TaVSi2 (P2/m)

This crystal was derived from TiVSi2 (P2/m; itself made from TiSi by substitution) by replacing Ti by Ta.

Structure relaxed by r2SCAN in the program VASP. Also run on that structure: the hybrid HSE06 (VASP). Relaxed separately: PBEsol (VASP) and the machine-learned potential PET-OMAD-S.

Computing times, on virtual CPUs of a shared Intel Xeon server
Method | k-points | One run
r2SCAN (VASP) | 14×10×7 | not given
r2SCAN (GPAW) | 14×10×7 | 2.7 min on 8 CPUs
PBEsol (VASP) | 14×10×7 | not given
LAK (VASP) | 14×10×7 | not given
TM (VASP) | 14×10×7 | not given
HSE06 (VASP) | 12×8×6 | not given
PET-OMAD-S | n/a | under 1 s on 1 CPU
One run is the wall time to compute the 4-atom cell from scratch, at fixed geometry with those k-points, plus any analysis of its bands, orbitals and charges, which differs between methods. HSE06 (VASP) takes its exact exchange from every second k-point along each axis.

A machine-learned potential finds that this structure, once disturbed, distorts and gains at least 62 meV per atom. The Fermi velocity is from interpolated bands, which at times puts it 10 to 20% too low. HSE06 tends to make a metal's bands too wide and its moments too large, so a GGA is often nearer to measurement. The density of states is a broadened average over interpolated bands, and can be 20% or more from the value at the Fermi level itself. A review of the runs doubts the density of states from r2SCAN (VASP), as the average over energy may be far from the value at the Fermi level itself, and can even change the other way.

Monoclinic, P2/m (No. 10), with a = 2.815 Å, b = 3.709 Å, c = 5.619 Å, β = 103.9°
Si 2n (0.270, 1/2, 0.273)
Ta 1d (1/2, 0, 0)
V 1c (0, 0, 1/2)

At 0 K, PBEsol finds it unstable, with imaginary vibration at the zone centre (down to 86i cm⁻¹).

Property | r2SCAN | HSE06 | PBEsol | PET-OMAD-S
Formation energy (eV/atom) | −0.249 | n/a | −0.330 | −0.320
Volume per atom (Å³) | 14.24 | n/a | 14.07 | 14.08
Bulk modulus (GPa) | n/a | n/a | 187 | 172
Density of states at E_F (states/eV per atom) | 0.58 | 0.40 | 0.61 | n/a
Shear modulus (GPa) | n/a | n/a | 78 | 59
Debye temperature from elasticity (K) | n/a | n/a | 418 | 366
Highest phonon at Γ (cm⁻¹) | n/a | n/a | 414 | 413
Mean Fermi velocity (10⁵ m/s) | 5.3 | 7.2 | 5.0 | n/a

It has no band gap in r2SCAN, and the states at the Fermi level are mainly V d and Ta d. It has none in HSE06 either.